Relaxed structures: Zn2SeTe

In Zn2SeTe, one Te atom in 9 was replaced by P or I. All runs used one cell of 36 atoms, in which the atoms and the lattice relaxed.

P substituting for Te in Zn2SeTe (P3m1), 1 in 9, relaxed in PBEsol (GPAW):
{"group": "R3m", "cell": {"a": 12.242, "c": 20.338}, "sites": [["P", "3a", 0, 0, 0.5983], ["Se", "9b", 0.219, 0.1095, 0.7623], ["Se", "9b", 0.221, 0.1105, 0.433], ["Se", "9b", 0.2219, 0.4438, 0.7633], ["Te", "3a", 0, 0, 0.2656], ["Te", "3a", 0, 0, 0.9322], ["Te", "18c", 0.0034, 0.3354, 0.2651], ["Zn", "3a", 0, 0, 0.0612], ["Zn", "3a", 0, 0, 0.3947], ["Zn", "3a", 0, 0, 0.7124], ["Zn", "9b", 0.1985, 0.0993, 0.554], ["Zn", "9b", 0.2218, 0.4436, 0.8823], ["Zn", "9b", 0.2221, 0.4442, 0.5482], ["Zn", "18c", 0.0005, 0.3316, 0.3943]]}

I substituting for Te in Zn2SeTe (P3m1), 1 in 9, relaxed in PBEsol (GPAW):
{"group": "R3m", "cell": {"a": 12.468, "c": 20.368}, "sites": [["I", "3a", 0, 0, 0.5973], ["Se", "9b", 0.2211, 0.4422, 0.4289], ["Se", "9b", 0.2217, 0.1108, 0.0965], ["Se", "9b", 0.2221, 0.1111, 0.4288], ["Te", "3a", 0, 0, 0.2648], ["Te", "3a", 0, 0, 0.931], ["Te", "18c", 0.002, 0.3349, 0.5984], ["Zn", "3a", 0, 0, 0.0613], ["Zn", "3a", 0, 0, 0.3943], ["Zn", "3a", 0, 0, 0.7413], ["Zn", "9b", 0.2145, 0.429, 0.2135], ["Zn", "9b", 0.2215, 0.1107, 0.882], ["Zn", "9b", 0.222, 0.111, 0.2165], ["Zn", "18c", 0.0011, 0.3342, 0.7285]]}
